Relaxed structures: HfZr3O8

One point defect at a time was put into HfZr3O8: Hf-on-Zr antisite (site 2 of 2); Zr interstitial. The perfect cell has 24 atoms. Its lattice was held, and the atoms relaxed.

A neutral Hf-on-Zr antisite (site 2 of 2) in HfZr3O8 (Pmm2), 24-atom cell, relaxed in r2SCAN (VASP):
{"group": "Amm2", "cell": {"a": 7.184, "b": 7.187, "c": 10.425}, "sites": [["Hf", "2a", 0, 0, 0.0001], ["Hf", "2a", 0, 0, 0.4993], ["Hf", "2b", 0.5, 0, 0.0007], ["O", "4c", 0.2471, 0, 0.8492], ["O", "4c", 0.2473, 0, 0.598], ["O", "4c", 0.2496, 0, 0.3491], ["O", "4c", 0.2506, 0, 0.0967], ["O", "4d", 0, 0.2473, 0.1507], ["O", "4d", 0, 0.2494, 0.4033], ["O", "4e", 0.5, 0.2474, 0.9021], ["O", "4e", 0.5, 0.2497, 0.1509], ["Zr", "2b", 0.5, 0, 0.4999], ["Zr", "8f", 0.2494, 0.2498, 0.75]]}

A neutral Hf-on-Zr antisite (site 2 of 2) in HfZr3O8 (Pmm2), 24-atom cell, relaxed in PBEsol (Quantum ESPRESSO):
{"group": "Amm2", "cell": {"a": 7.159, "b": 7.16, "c": 10.339}, "sites": [["Hf", "2a", 0, 0, 0.4994], ["Hf", "2a", 0, 0, 0.9999], ["Hf", "2b", 0.5, 0, 0.0006], ["O", "4c", 0.2478, 0, 0.3512], ["O", "4c", 0.2495, 0, 0.1001], ["O", "4c", 0.2495, 0, 0.6006], ["O", "4c", 0.2502, 0, 0.8515], ["O", "4d", 0, 0.2495, 0.8997], ["O", "4d", 0, 0.2497, 0.6483], ["O", "4e", 0.5, 0.2478, 0.149], ["O", "4e", 0.5, 0.2496, 0.8996], ["Zr", "2b", 0.5, 0, 0.5], ["Zr", "8f", 0.2496, 0.25, 0.75]]}

A neutral Zr interstitial in HfZr3O8 (Pmm2), 24-atom cell, relaxed in r2SCAN (VASP):
25
Lattice="-3.5934 0 -5.2125 3.5934 0 -5.2125 0 -7.1839 0" pbc="T T T"
Zr 0 -3.592 -10.226
O 0 -5.404 -9.003
O 0 -1.779 -9.003
Zr -1.7 -5.51 -7.819
Zr 1.7 -5.51 -7.819
Zr -1.7 -1.674 -7.819
Zr 1.7 -1.674 -7.819
O -1.687 -3.592 -6.717
O 1.687 -3.592 -6.717
O -1.878 0 -6.618
O 1.878 0 -6.618
O 0 -5.504 -6.357
O 0 -1.68 -6.357
Zr 0 -3.592 -5.42
Hf 0 0 -5.08
O -1.733 -3.592 -4.051
O 1.733 -3.592 -4.051
O -1.849 0 -4.098
O 1.849 0 -4.098
O 0 -5.502 -3.739
O 0 -1.682 -3.739
Zr 0 -3.592 -2.605
O 0 -5.331 -1.136
O 0 -1.853 -1.136
Hf 0 0 -0.105

A neutral Zr interstitial in HfZr3O8 (Pmm2), 24-atom cell, relaxed in PBEsol (Quantum ESPRESSO):
25
Lattice="-3.58 0 -5.1693 3.58 0 -5.1693 0 -7.1589 0" pbc="T T T"
Zr 0 -3.579 -10.141
O 0 -5.414 -9.014
O 0 -1.745 -9.014
Zr -1.692 -5.492 -7.754
Zr 1.692 -5.492 -7.754
Zr -1.692 -1.666 -7.754
Zr 1.692 -1.666 -7.754
O -1.754 -3.579 -6.553
O 1.754 -3.579 -6.553
O -1.803 0 -6.47
O 1.803 0 -6.47
O 0 -5.446 -6.392
O 0 -1.713 -6.392
Zr 0 -3.579 -5.372
Hf 0 0 -5.068
O -1.818 0 -3.972
O 1.818 0 -3.972
O -1.763 -3.579 -3.917
O 1.763 -3.579 -3.917
O 0 -5.409 -3.813
O 0 -1.75 -3.813
Zr 0 -3.579 -2.585
O 0 -5.348 -1.233
O 0 -1.811 -1.233
Hf 0 0 -0.094
